Relaxed structures: PtNiGe2

Films of PtNiGe2 with (010) faces were cut to different thicknesses. Each has the bulk's composition, and bare surfaces. Indices refer to the conventional cell of the ordered crystal (Pmc21). The in-plane lattice was held at the bulk's, and all atoms relaxed.

The (010) surface of PtNiGe2 (Pmc21), 5.9 Å film, relaxed in LDA (GPAW):
8
Lattice="5.4602 0 0 0 3.5269 0 0 0 18.1377" pbc="T T F"
Pt 5.304 1.763 6.838
Ge 3.715 0 7.128
Ge 1.805 1.763 8.188
Ni 0.097 0 8.784
Ni 2.827 0 9.353
Ge 4.535 1.763 9.949
Ge 0.985 0 11.01
Pt 2.573 1.763 11.3

The (010) surface of PtNiGe2 (Pmc21), 11.9 Å film, relaxed in LDA (GPAW):
16
Lattice="5.4602 0 0 0 3.5269 0 0 0 24.0794" pbc="T T F"
Pt 5.266 1.763 6.843
Ge 3.664 0 7.112
Ge 1.77 1.763 8.191
Ni 0.06 0 8.781
Ni 2.807 0 9.39
Ge 4.445 1.763 9.891
Ge 1.052 0 10.929
Pt 2.777 1.763 11.664
Pt 0.047 1.763 12.416
Ge 3.782 0 13.15
Ge 1.715 1.763 14.189
Ni 0.077 0 14.689
Ni 2.79 0 15.298
Ge 4.5 1.763 15.888
Ge 0.934 0 16.968
Pt 2.536 1.763 17.237

The (010) surface of PtNiGe2 (Pmc21), 17.8 Å film, relaxed in LDA (GPAW):
24
Lattice="5.4602 0 0 0 3.5269 0 0 0 30.0212" pbc="T T F"
Pt 5.247 1.763 6.858
Ge 3.636 0 7.11
Ge 1.757 1.763 8.195
Ni 0.044 0 8.789
Ni 2.784 0 9.401
Ge 4.425 1.763 9.884
Ge 1.027 0 10.943
Pt 2.766 1.763 11.662
Pt 0.039 1.763 12.441
Ge 3.771 0 13.143
Ge 1.732 1.763 14.18
Ni 0.074 0 14.69
Ni 2.804 0 15.331
Ge 4.462 1.763 15.841
Ge 1.041 0 16.878
Pt 2.769 1.763 17.58
Pt 0.036 1.763 18.359
Ge 3.758 0 19.078
Ge 1.695 1.763 20.137
Ni 0.054 0 20.62
Ni 2.774 0 21.232
Ge 4.487 1.763 21.826
Ge 0.906 0 22.911
Pt 2.517 1.763 23.163
